Computed properties of Mn4PdPtNi6 (C2/m)

Mn4PdPtNi6 was built from Mn2PtNi3 (P2/m; itself made from NiMn by substitution) by replacing 50% of the Pt by Pd in an ordered pattern.

How was it computed?
VASP relaxed the cell in r2SCAN, with PBE PAW potentials (Mn_pv, Ni, Pd, Pt), a 500 eV cutoff, Gaussian smearing of 0.1 eV. A copy was also relaxed with PBEsol (VASP) and the machine-learned potential MACE-MPA-0.

Computing times, on virtual CPUs of a shared AMD EPYC server
Method | k-points | One run
r2SCAN (VASP) | 6×6×5 | not given
r2SCAN (GPAW) | 6×6×5 | 34 min on 8 CPUs
PBEsol (VASP) | 6×6×5 | not given
MACE-MPA-0 | n/a | under 1 s on 1 CPU
PBEsol+DMFT (w2dynamics) | 8×8×6 | not given
One run is the wall time to compute the 12-atom cell from scratch, at fixed geometry with those k-points, plus any analysis of its bands, orbitals and charges, which differs between methods. DMFT's k-points and times are for primitive cells, which can have fewer atoms, and one run covers its bands and all the iterations of its loop.

r2SCAN tends to overstate a metal's moments. The formation energy's elemental references include antiferromagnetic fcc Mn. The density of states is a broadened average over interpolated bands, and can be 20% or more from the value at the Fermi level itself. The spins were started parallel, and another order may lie lower.

Where are the atoms?
data_Mn4PdPtNi6
_symmetry_space_group_name_H-M 'C2/m'
_symmetry_Int_Tables_number 12
_cell_length_a 7.489
_cell_length_b 7.044
_cell_length_c 5.969
_cell_angle_alpha 90
_cell_angle_beta 108.31
_cell_angle_gamma 90
loop_
_atom_site_label
_atom_site_fract_x
_atom_site_fract_y
_atom_site_fract_z
Mn1 0.3319 0 0.3272
Mn2 0.1688 0 0.6736
Ni1 0.25 0.25 0
Ni2 0.0845 0.2496 0.3384
Pd1 0 0.5 0
Pt1 0 0 0

What does the calculation predict?
Property | r2SCAN | PBEsol | MACE-MPA-0
Formation energy (eV/atom) | −0.264 | −0.079 | −0.123
Spin moment per atom (μB) | 1.60 | 1.41 | n/a
Volume per atom (Å³) | 12.46 | 11.92 | 12.76
Bulk modulus (GPa) | n/a | n/a | 153
Density of states within 0.4 eV of E_F (states/eV per atom) | 0.68 | 0.99 | n/a

It has no band gap in r2SCAN. Dynamical mean-field theory (PBEsol+DMFT in w2dynamics; U = 6 eV and J = 0.76 eV on Mn d; U = 8.5 eV and J = 0.93 eV on Ni d; U = 5.1 eV and J = 0.7 eV on Pd d) describes the paramagnet at 600 K. Such results depend on U and J. The paramagnet is a bad metal, in which d electrons of Mn scatter too strongly to form quasiparticles, so it has no mass enhancement. It has unscreened d moments of up to 3.7 μB.

What is known of its stability?
At 0 K, MACE-MPA-0 finds no imaginary vibration in a supercell of 48 atoms.